Relaxed structures: NbRu2Al

Superlattices of NbRu2Al and TiRu2Al were built with (001) interfaces. Each has n planes of Nb and then n of Ti, and n was varied. Each stands free: its atoms and lattice relaxed, so the two kinds of layer share one in-plane lattice. The two pure crystals are given unstrained, in the same structure.

TiNbRu4Al2 (P4/mmm), 2 + 2 superlattice, relaxed in PBE (ABINIT):
{"group": "P4/mmm", "cell": {"a": 3.087, "c": 24.332}, "sites": [["Al", "1a", 0, 0, 0], ["Al", "1b", 0, 0, 0.5], ["Al", "2g", 0, 0, 0.2451], ["Nb", "2g", 0, 0, 0.373], ["Ru", "2h", 0.5, 0.5, 0.061], ["Ru", "2h", 0.5, 0.5, 0.1868], ["Ru", "2h", 0.5, 0.5, 0.3098], ["Ru", "2h", 0.5, 0.5, 0.4382], ["Ti", "2g", 0, 0, 0.1231]]}

TiRu2Al (P4/mmm), relaxed in PBE (ABINIT):
{"group": "P4/mmm", "cell": {"a": 3.054, "c": 6.054}, "sites": [["Al", "1a", 0, 0, 0], ["Ru", "2h", 0.5, 0.5, 0.2472], ["Ti", "1b", 0, 0, 0.5]]}
